Ta2Mn4GeSi (P4/mmm)

Ta2Mn4GeSi was derived from V2Mn4GeSi (P4/mmm) by rearranging the Si and V atoms into a pattern of space group P4/mmm, then replacing V by Ta.

How was it computed?
PBEsol: plane-wave DFT, gave the structure
HSE06: hybrid DFT, relaxed for itself
PET-OMat-S: machine-learned potential, relaxed for itself
r2SCAN: meta-GGA DFT, relaxed for itself

Computing times, on virtual CPUs of a shared AMD EPYC server
Method | k-points | One run
PBEsol | 9×9×7 | 83 s on 1 CPU
r2SCAN | 9×9×7 | 61 s on 1 CPU
HSE06 | 7×7×6 | 46 s on 12 CPUs
PET-OMat-S | n/a | under 1 s on 1 CPU
One run is the wall time to compute the 8-atom cell from scratch, at fixed geometry with those k-points, plus any analysis of its bands, orbitals and charges, which differs between methods.

The formation energy's elemental references include antiferromagnetic fcc Mn. HSE06 tends to make a metal's bands too wide and its moments too large, so a GGA is often nearer to measurement. The density of states is a broadened average over interpolated bands, and can be 20% or more from the value at the Fermi level itself. The spins were started parallel, and another order may lie lower.

Where are the atoms?
data_Ta2Mn4GeSi
_symmetry_space_group_name_H-M 'P4/mmm'
_symmetry_Int_Tables_number 123
_cell_length_a 4.24
_cell_length_b 4.24
_cell_length_c 5.628
_cell_angle_alpha 90
_cell_angle_beta 90
_cell_angle_gamma 90
loop_
_atom_site_label
_atom_site_fract_x
_atom_site_fract_y
_atom_site_fract_z
Ta1 0.5 0.5 0
Ta2 0 0 0
Si1 0.5 0.5 0.5
Mn1 0 0.5 0.2659
Ge1 0 0 0.5

What does the calculation predict?
Property | Method and value
Formation energy (eV/atom) | PBEsol gives −0.299, PET-OMat-S gives −0.275
Spin moment per atom (μB) | PBEsol gives 0.08, HSE06 gives 1.43, r2SCAN gives 1.01
Volume per atom (Å³) | PBEsol gives 12.65, PET-OMat-S gives 13.17
Bulk modulus (GPa) | PET-OMat-S gives 222
Density of states at E_F (states/eV per atom) | PBEsol gives 0.97, HSE06 gives 0.30, r2SCAN gives 0.59

It has no band gap in PBEsol, and the states at the Fermi level are mainly Mn d. It has none in HSE06 either.

What is known of its stability?
At 0 K, r2SCAN finds no imaginary vibration at the zone centre.